Relaxed structures: CSe2

The crystal structure of CSe2 at 0.5 GPa was changed from Cmce to P42/mnm, Pa-3 or P41212. The composition was held, and the atoms and the lattice relaxed at 0.5 GPa within each structure's symmetry.

CSe2 (Cmce), at 0.5 GPa, relaxed in HSE06+D3 (VASP):
{"group": "Cmce", "cell": {"a": 6.702, "b": 5.799, "c": 9.239}, "sites": [["C", "4a", 0, 0, 0], ["Se", "8f", 0, 0.211, 0.8742]]}

CSe2 (Cmce), at 0.5 GPa, relaxed in LDA (Quantum ESPRESSO):
{"group": "Cmce", "cell": {"a": 5.93, "b": 5.412, "c": 8.729}, "sites": [["C", "4a", 0, 0, 0], ["Se", "8f", 0, 0.2254, 0.8649]]}

CSe2 (P42/mnm), at 0.5 GPa, started as P42/mnm, relaxed in HSE06+D3 (VASP):
{"group": "P4_2/mnm", "cell": {"a": 5.52, "c": 6.19}, "sites": [["C", "2a", 0, 0, 0], ["Se", "4f", 0.2158, 0.2158, 0]]}

CSe2 (P42/mnm), at 0.5 GPa, started as P42/mnm, relaxed in rVV10 (VASP):
{"group": "P4_2/mnm", "cell": {"a": 5.382, "c": 5.79}, "sites": [["C", "2a", 0, 0, 0], ["Se", "4f", 0.2254, 0.2254, 0]]}

CSe2 (P42/mnm), at 0.5 GPa, started as P42/mnm, relaxed in LDA (Quantum ESPRESSO):
{"group": "P4_2/mnm", "cell": {"a": 5.227, "c": 5.44}, "sites": [["C", "2a", 0, 0, 0], ["Se", "4f", 0.2286, 0.2286, 0]]}

CSe2 (Pa-3), at 0.5 GPa, relaxed in HSE06+D3 (VASP):
{"group": "Pa-3", "cell": {"a": 7.197}, "sites": [["C", "4a", 0, 0, 0], ["Se", "8c", 0.1353, 0.1353, 0.1353]]}

CSe2 (Pa-3), at 0.5 GPa, relaxed in r2SCAN+D3(BJ) (our DFT code):
{"group": "Pa-3", "cell": {"a": 6.973}, "sites": [["C", "4a", 0, 0, 0], ["Se", "8c", 0.1399, 0.1399, 0.1399]]}

CSe2 (Pa-3), at 0.5 GPa, relaxed in LDA (Quantum ESPRESSO):
{"group": "Pa-3", "cell": {"a": 6.656}, "sites": [["C", "4a", 0, 0, 0], ["Se", "8c", 0.1468, 0.1468, 0.1468]]}

CSe2 (P42/mnm), at 0.5 GPa, started as P41212, relaxed in HSE06+D3 (VASP):
{"group": "P4_2/mnm", "cell": {"a": 6.58, "c": 4.353}, "sites": [["C", "2b", 0, 0, 0.5], ["Se", "4g", 0.1812, 0.1812, 0.5]]}

CSe2 (P42/mnm), at 0.5 GPa, started as P41212, relaxed in rVV10 (VASP):
{"group": "P4_2/mnm", "cell": {"a": 6.358, "c": 4.172}, "sites": [["C", "2b", 0, 0, 0.5], ["Se", "4g", 0.191, 0.191, 0.5]]}

CSe2 (P42/mnm), at 0.5 GPa, started as P41212, relaxed in r2SCAN+D3(BJ) (our DFT code):
{"group": "P4_2/mnm", "cell": {"a": 6.415, "c": 4.18}, "sites": [["C", "2b", 0, 0, 0.5], ["Se", "4g", 0.1863, 0.1863, 0.5]]}

CSe2 (P42/mnm), at 0.5 GPa, started as P41212, relaxed in LDA (Quantum ESPRESSO):
{"group": "P4_2/mnm", "cell": {"a": 6.076, "c": 4.064}, "sites": [["C", "2b", 0, 0, 0.5], ["Se", "4g", 0.197, 0.197, 0.5]]}
